Relaxed structures: GaAlO3

In GaAlO3, every Ga atom was replaced by Sc or In. Each began in the structure of GaAlO3, and the atoms and the lattice relaxed within its symmetry.

InAlO3 (Cm), relaxed in PBEsol (Quantum ESPRESSO):
{"group": "Cm", "cell": {"a": 12.046, "b": 3.133, "c": 5.906, "beta": 96.25}, "sites": [["Al", "2a", 0.3482, 0, 0.6588], ["Al", "2a", 0.3943, 0.5, 0.1738], ["In", "2a", 0.0703, 0, 0.8576], ["In", "2a", 0.1439, 0.5, 0.3821], ["O", "2a", 0.0044, 0.5, 0.6605], ["O", "2a", 0.174, 0, 0.1486], ["O", "2a", 0.1927, 0, 0.6241], ["O", "2a", 0.3367, 0.5, 0.4378], ["O", "2a", 0.3608, 0.5, 0.87], ["O", "2a", 0.4748, 0, 0.1866]]}

InAlO3 (Cm), held on the lattice of GaAlO3, relaxed in PBEsol (Quantum ESPRESSO):
{"group": "Cm", "cell": {"a": 12.072, "b": 2.983, "c": 5.724, "beta": 103.79}, "sites": [["Al", "2a", 0.1101, 0, 0.8097], ["Al", "2a", 0.1576, 0.5, 0.3208], ["In", "2a", 0.3492, 0, 0.6539], ["In", "2a", 0.4174, 0.5, 0.162], ["O", "2a", 0.009, 0.5, 0.3218], ["O", "2a", 0.023, 0.5, 0.7936], ["O", "2a", 0.1565, 0, 0.1219], ["O", "2a", 0.1641, 0, 0.5502], ["O", "2a", 0.2973, 0.5, 0.8671], ["O", "2a", 0.3158, 0.5, 0.399]]}
